Relaxed structures: TiTaNbRu3

Hydrostatic pressure was applied to TiTaNbRu3. The atoms and the lattice relaxed at each pressure.

TiTaNbRu3 (Pmm2), at 2 GPa, relaxed in PBEsol:
{"group": "Pmm2", "cell": {"a": 3.042, "b": 6.083, "c": 9.679}, "sites": [["Nb", "1c", 0.5, 0, 0.8333], ["Nb", "1d", 0.5, 0.5, 0.1676], ["Ru", "2g", 0, 0.2434, 0.0141], ["Ru", "2g", 0, 0.2446, 0.334], ["Ru", "2g", 0, 0.2453, 0.6525], ["Ta", "1d", 0.5, 0.5, 0.4975], ["Ta", "1d", 0.5, 0.5, 0.8336], ["Ti", "1c", 0.5, 0, 0.1705], ["Ti", "1c", 0.5, 0, 0.4963]]}

TiTaNbRu3 (Pmm2), at 4 GPa, relaxed in PBEsol:
{"group": "Pmm2", "cell": {"a": 3.035, "b": 6.07, "c": 9.647}, "sites": [["Nb", "1c", 0.5, 0, 0.8333], ["Nb", "1d", 0.5, 0.5, 0.1677], ["Ru", "2g", 0, 0.2433, 0.0139], ["Ru", "2g", 0, 0.2443, 0.334], ["Ru", "2g", 0, 0.2452, 0.6528], ["Ta", "1d", 0.5, 0.5, 0.4975], ["Ta", "1d", 0.5, 0.5, 0.8336], ["Ti", "1c", 0.5, 0, 0.1704], ["Ti", "1c", 0.5, 0, 0.4963]]}

TiTaNbRu3 (Pmm2), at 8 GPa, relaxed in PBEsol:
{"group": "Pmm2", "cell": {"a": 3.022, "b": 6.047, "c": 9.584}, "sites": [["Nb", "1c", 0.5, 0, 0.8333], ["Nb", "1d", 0.5, 0.5, 0.1677], ["Ru", "2g", 0, 0.243, 0.0134], ["Ru", "2g", 0, 0.2437, 0.3339], ["Ru", "2g", 0, 0.2449, 0.6533], ["Ta", "1d", 0.5, 0.5, 0.4974], ["Ta", "1d", 0.5, 0.5, 0.8337], ["Ti", "1c", 0.5, 0, 0.1704], ["Ti", "1c", 0.5, 0, 0.4964]]}
